Sr2Mn6As5 (I4/mmm)

The starting structure is that of Sr2Cu6P5 (I4/mmm), with Cu replaced by Mn, and P replaced by As.

Method
VASP relaxed the atoms and the lattice in PBE, with PBE PAW potentials (Mn_pv, As, Sr_sv), a 520 eV cutoff, Gaussian smearing of 0.1 eV and 7×7×7 k-points along the computed cell's own vectors. The spins are collinear and spin–orbit coupling is left out, so no moment has an orbital part. An atom's moment is the part within a sphere round it, so the atoms' moments needn't add up to the cell's. In a test, such moments on V to Ni lay typically 0.2 to 0.4 μB from measured ordered moments. In a test, a search of spin orders like the one below ended with antiparallel spins for three in four known antiferromagnets, and with parallel ones for seven in eight ferromagnets.

Computing times, on virtual CPUs of a shared server
Method | k-points | Work | Runs | Total CPU time
PBE (VASP) | 7×7×7 | 1 cell of 13 atoms, relaxed | 10 | 8.6 h
A total includes any relaxation, mostly from another method's geometry, and further runs for band edges, spin states, other properties or references, whose cells and meshes can differ.

The atoms moved far, or the cell changed much in shape, as it relaxed. So its bonds may not be those of the starting structure. The PBE formation energy is against the pure elements, each relaxed by the same method, and has no fitted corrections. In a test on known compounds, such values lay typically 0.05 eV per atom from measured enthalpies, and over 0.18 in one case of ten. It doesn't show whether the crystal is stable against other compounds.

Structure
The crystal is tetragonal (I4/mmm). Its 13-atom cell in fractional coordinates:
a, b, c = 4.051, 4.051, 16.026 Å; α, β, γ = 97.26°, 82.74°, 90°
Mn 0.4525 0.0475 0.0949
Mn 0.9525 0.5475 0.0949
Mn 0.5475 0.9525 0.9051
Mn 0.0475 0.4525 0.9051
Mn 0.75 0.75 0.5
Mn 0.25 0.25 0.5
As 0.5 0.5 0
As 0.9067 0.0933 0.1866
As 0.0933 0.9067 0.8134
As 0.7963 0.2037 0.4073
As 0.2037 0.7963 0.5927
Sr 0.6487 0.3513 0.7027
Sr 0.3513 0.6487 0.2973

Spin moments in μB, in the same order of atoms:
PBE: 3.36 −3.36 −3.36 3.36 3.41 −3.41 0.00 0.00 0.00 0.00 0.00 0.00 0.00

Results
Net spin moment of the 13-atom cell: PBE gives 0.00 μB
Formation energy: PBE gives −0.468 eV/atom
Volume: PBE gives 19.90 Å³ per atom

In PBE the state given has antiparallel spins that cancel, and no gap or one of under 0.1 eV. Its spins started with sizes of 4 μB on Mn. The crystal was first relaxed from a start with parallel spins, and two other patterns of signs were then tried at that geometry. The lower lay 11 meV per atom of Mn below the first state, so it was relaxed in its turn and is the one given. The first had parallel spins, with a net moment of 13.11 μB for this cell. An order that wasn't tried may lie lower. The relaxation kept the symmetry of the atoms and their starting spins. Any distortions of under 0.02 Å were then averaged out.